Relaxed structures: ScN

Biaxial strain was applied to ScN in the (001) plane. Positive strain is tensile. The atoms and the rest of the lattice relaxed, so that the only stress is the imposed one.

ScN (Fm-3m), -0.75% biaxial strain in the (001) plane, relaxed in PBE (GPAW):
{"group": "I4/mmm", "cell": {"a": 3.162, "c": 4.525}, "sites": [["N", "2b", 0, 0, 0.5], ["Sc", "2a", 0, 0, 0]]}

ScN (Fm-3m), -0.75% biaxial strain in the (001) plane, relaxed in PBEsol (Quantum ESPRESSO):
{"group": "I4/mmm", "cell": {"a": 3.134, "c": 4.482}, "sites": [["N", "2b", 0, 0, 0.5], ["Sc", "2a", 0, 0, 0]]}

ScN (Fm-3m), -0.75% biaxial strain in the (001) plane, relaxed in SCAN (VASP):
{"group": "I4/mmm", "cell": {"a": 3.154, "c": 4.521}, "sites": [["N", "2b", 0, 0, 0.5], ["Sc", "2a", 0, 0, 0]]}

ScN (Fm-3m), -1.5% biaxial strain in the (001) plane, relaxed in PBEsol (Quantum ESPRESSO):
{"group": "I4/mmm", "cell": {"a": 3.11, "c": 4.499}, "sites": [["N", "2b", 0, 0, 0.5], ["Sc", "2a", 0, 0, 0]]}

ScN (Fm-3m), -1.5% biaxial strain in the (001) plane, relaxed in SCAN (VASP):
{"group": "I4/mmm", "cell": {"a": 3.13, "c": 4.539}, "sites": [["N", "2b", 0, 0, 0.5], ["Sc", "2a", 0, 0, 0]]}

ScN (Fm-3m), -2.25% biaxial strain in the (001) plane, relaxed in PBE (GPAW):
{"group": "I4/mmm", "cell": {"a": 3.115, "c": 4.563}, "sites": [["N", "2b", 0, 0, 0.5], ["Sc", "2a", 0, 0, 0]]}

ScN (Fm-3m), -2.25% biaxial strain in the (001) plane, relaxed in PBEsol (Quantum ESPRESSO):
{"group": "I4/mmm", "cell": {"a": 3.086, "c": 4.517}, "sites": [["N", "2b", 0, 0, 0.5], ["Sc", "2a", 0, 0, 0]]}

ScN (Fm-3m), -2.25% biaxial strain in the (001) plane, relaxed in SCAN (VASP):
{"group": "I4/mmm", "cell": {"a": 3.106, "c": 4.559}, "sites": [["N", "2b", 0, 0, 0.5], ["Sc", "2a", 0, 0, 0]]}

ScN (Fm-3m), -2.25% biaxial strain in the (001) plane, other dimensions held, relaxed in PBE (GPAW):
{"group": "I4/mmm", "cell": {"a": 3.115, "c": 4.506}, "sites": [["N", "2b", 0, 0, 0.5], ["Sc", "2a", 0, 0, 0]]}

ScN (Fm-3m), -2.25% biaxial strain in the (001) plane, other dimensions held, relaxed in PBEsol (Quantum ESPRESSO):
{"group": "I4/mmm", "cell": {"a": 3.086, "c": 4.465}, "sites": [["N", "2b", 0, 0, 0.5], ["Sc", "2a", 0, 0, 0]]}

ScN (Fm-3m), -2.25% biaxial strain in the (001) plane, other dimensions held, relaxed in SCAN (VASP):
{"group": "I4/mmm", "cell": {"a": 3.106, "c": 4.494}, "sites": [["N", "2b", 0, 0, 0.5], ["Sc", "2a", 0, 0, 0]]}
